Tetragonal CuInSeS from first principles

This crystal was derived from CuInSe2 (I-42d) by making a 2 + 2 superlattice of Se and S (001) planes.

How was it computed?
Structure relaxed by r2SCAN in the program VASP. Also run on that structure: the hybrid HSE06 (VASP). Relaxed separately: PBEsol (GPAW).

Computing times, on virtual CPUs of a shared Intel Xeon server
Method | k-points | One run
r2SCAN (VASP) | 5×5×2 | not given
r2SCAN (GPAW) | 5×5×2 | 2.5 min on 8 CPUs
PBEsol (GPAW) | 5×5×2 | 2.6 min on 4 CPUs
HSE06 (VASP) | 3×3×1 | not given
r2SCAN0 (VASP) | 3×3×1 | not given
One run is the wall time to compute the 16-atom cell from scratch, at fixed geometry with those k-points, plus any analysis of its bands, orbitals and charges, which differs between methods.

The formation energy's elemental references include the S8 molecule.

Where are the atoms?
data_CuInSeS
_symmetry_space_group_name_H-M 'P-4'
_symmetry_Int_Tables_number 81
_cell_length_a 5.661
_cell_length_b 5.661
_cell_length_c 11.398
_cell_angle_alpha 90
_cell_angle_beta 90
_cell_angle_gamma 90
loop_
_atom_site_label
_atom_site_fract_x
_atom_site_fract_y
_atom_site_fract_z
Cu1 0 0.5 0.2735
Cu2 0 0 0
Cu3 0.5 0.5 0.5
S1 0.2733 0.2533 0.6179
Se1 0.2153 0.2541 0.132
In1 0.5 0 0.2583
In2 0.5 0.5 0
In3 0 0 0.5

What does the calculation predict?
Property | Method and value
Band gap (eV) | r2SCAN gives 0.23, HSE06 gives 0.99, PBEsol gives 0.00
Formation energy (eV/atom) | r2SCAN gives −0.600, PBEsol gives −0.464
Volume per atom (Å³) | r2SCAN gives 22.83, PBEsol gives 22.40

The r2SCAN gap is so narrow that the bands may be crossed or inverted. r2SCAN0 typically makes a semiconductor's gap 0.7 eV too wide. The hybrid r2SCAN0 in the program VASP disagrees on the band gap, giving 1.77 eV.

What has been measured?
A sample of this composition has been made, with a cell that fits I-42d (Valencia-Gálvez et al., 2016).

What is known of its stability?
At 0 K, the machine-learned potential SevenNet-0 finds no imaginary vibration in a supercell of 64 atoms.